Crystal record: NiCu4In (P6/mmm)

NiCu4In was built from PtCu4Zn (P6/mmm) by replacing Zn by In, then replacing Pt by Ni.

Method
Our DFT code relaxed the cell in r2SCAN, with our DFT code's soft PAW datasets, plane waves to 500 eV, Gaussian smearing of 0.1 eV. A copy was also relaxed with the hybrid HSE06 (our DFT code) and PBEsol (our DFT code).

Computing times, on virtual CPUs of a shared AMD EPYC server
Method | k-points | One run
r2SCAN (our DFT code) | 11×11×7 | 29 s on 1 CPU
PBEsol (our DFT code) | 11×11×7 | 20 s on 1 CPU
SCAN (VASP) | 11×11×7 | not given
rMS-RPBEl (VASP) | 11×11×7 | not given
HSE06 (our DFT code) | 9×9×6 | 30 s on 6 CPUs
HISS (our DFT code) | 9×9×6 | 44 s on 6 CPUs
RPA@r2SCAN (VASP) | n/a | not given
One run is the wall time to compute the 6-atom cell from scratch, at fixed geometry with those k-points, plus any analysis of its bands, orbitals and charges, which differs between methods. The RPA's time for a cell covers about twenty starts of its program, on the primitive cell and several k-meshes, which count as one run.

The properties listed below are for a state with no moment on Ni. HSE06 tends to make a metal's bands too wide and its moments too large, so a GGA is often nearer to measurement. The density of states is a broadened average over interpolated bands, and can be 20% or more from the value at the Fermi level itself.

Structure
The crystal is hexagonal (P6/mmm). Its primitive cell in extended XYZ format, in Å:
6
Lattice="4.145 0 0 -2.0725 3.5897 0 0 0 5.1931" pbc="T T T"
Cu 0 2.393 1.194
Cu 2.072 1.197 3.999
Cu 2.072 1.197 1.194
Cu 0 2.393 3.999
In 0 0 2.597
Ni 0 0 0

Properties
Property | r2SCAN | HSE06 | PBEsol
Formation energy (eV/atom) | 0.031 | 0.009 | 0.026
Volume per atom (Å³) | 12.88 | 13.27 | 12.71
Bulk modulus (GPa) | n/a | 122 | 149
Density of states at E_F (states/eV per atom) | 0.41 | 0.30 | 0.42
Shear modulus (GPa) | n/a | n/a | 45
Debye temperature from elasticity (K) | n/a | n/a | 315

It has no band gap in r2SCAN. It has none in HSE06 or HISS either.

Stability
At 0 K, r2SCAN finds it unstable, with imaginary vibration at the zone centre (down to 37i cm⁻¹). In r2SCAN it is unstable against its elements. The RPA's numerical error is about 5 meV per atom in a crystal with a clear gap and 15 in one without, or at times three times that, so it doesn't resolve smaller differences. Its formation energies count from magnetic elements whose own energies can be 0.1 to 0.2 eV per atom off. In RPA@r2SCAN (VASP), at the r2SCAN geometry, this crystal's formation energy from the elements is 0.001 eV/atom.